Relaxed structures: BiSbSe2Te

Sheets with different numbers of (001) layers were taken from layered BiSbSe2Te, stacked as in the bulk. Indices refer to the conventional cell of the ordered crystal (P2/m). On the hexagonal axes of the simpler crystal in which Sb and Bi aren't told apart, (001) is of the type {0001}. Each sheet stands free in vacuum, and its atoms and in-plane lattice relaxed.

A sheet of BiSbSe2Te (P2/m), 1 layer, relaxed in PBE+D3(BJ) (VASP):
10
Lattice="4.1397 0 0 0 7.1862 0 0 0 20.2593" pbc="T T F"
Se 2.07 1.285 6.533
Se 0 4.694 6.487
Bi 2.07 5.983 8.008
Sb 0 2.407 8.063
Te 0 0 10.13
Te 2.07 3.593 10.13
Sb 0 4.779 12.196
Bi 2.07 1.203 12.252
Se 2.07 5.901 13.726
Se 0 2.492 13.773

A sheet of BiSbSe2Te (P2/m), 2 layers, relaxed in PBE+D3(BJ) (VASP):
20
Lattice="4.1521 0 0 0 7.2097 0 0 0 29.8759" pbc="T T F"
Se 2.076 1.285 6.532
Se 0 4.701 6.483
Sb 0 2.409 8.048
Bi 2.076 5.995 7.997
Te 2.076 3.604 10.113
Te 0 7.203 10.116
Bi 2.076 1.208 12.225
Sb 0 4.794 12.165
Se 2.076 5.933 13.688
Se 0 2.486 13.757
Se 0 7.13 16.119
Se 2.076 3.683 16.188
Bi 2.076 1.198 17.651
Sb 0 4.822 17.711
Te 0 2.413 19.76
Te 2.076 6.012 19.762
Sb 0 7.207 21.828
Bi 2.076 3.621 21.878
Se 2.076 1.121 23.344
Se 0 4.915 23.393
